Computed properties of In2Sc3N5 (R3m)

This crystal was built from In2Ga3N5 (R3m; itself made from GaN by substitution) by replacing Ga by Sc.

Method
r2SCAN: meta-GGA DFT (VASP), gave the structure
PBEsol: plane-wave DFT (VASP), relaxed for itself
MACE-MPA-0: machine-learned potential, relaxed for itself

Computing times, on virtual CPUs of a shared Intel Xeon server
Method | k-points | One run
r2SCAN (VASP) | 9×9×9 | 3.4 min on 6 CPUs
PBEsol (VASP) | 9×9×9 | 3 min on 2 CPUs
MACE-MPA-0 | n/a | under 1 s on 1 CPU
One run is the wall time to compute the 10-atom cell from scratch, at fixed geometry with those k-points, plus any analysis of its bands, orbitals and charges, which differs between methods.

Structure
{"space_group": "R3m (No. 160, hexagonal axes)", "abc_angstrom": [3.494, 3.494, 42.508], "angles": [90, 90, 120], "sites": [["N", "3a", 0, 0, 0.6504], ["N", "3a", 0, 0, 0.2524], ["N", "3a", 0, 0, 0.85], ["N", "3a", 0, 0, 0.448], ["N", "3a", 0, 0, 0.0495], ["Sc", "3a", 0, 0, 0.9998], ["Sc", "3a", 0, 0, 0.6008], ["Sc", "3a", 0, 0, 0.3987], ["In", "3a", 0, 0, 0.2012], ["In", "3a", 0, 0, 0.7992]]}

Stability
At 0 K, MACE-MPA-0 finds no imaginary vibration in a supercell of 40 atoms.

Properties
Band gap (eV): r2SCAN gives 1.38, PBEsol gives 1.06
Formation energy (eV/atom): r2SCAN gives −1.165, PBEsol gives −1.036, MACE-MPA-0 gives −0.959
Volume per atom (Å³): r2SCAN gives 14.98, PBEsol gives 14.73, MACE-MPA-0 gives 15.27
Bulk modulus (GPa): MACE-MPA-0 gives 122
Harmonic-mean electron mass (m_e): r2SCAN gives 0.253, PBEsol gives 0.226
Harmonic-mean hole mass (m_e): r2SCAN gives 0.51, PBEsol gives 0.47

In r2SCAN the gap is direct; the valence edge is mainly N p; the conduction edge is mainly N s and In s. mBJ in the program VASP has no result, as it failed a test of convergence.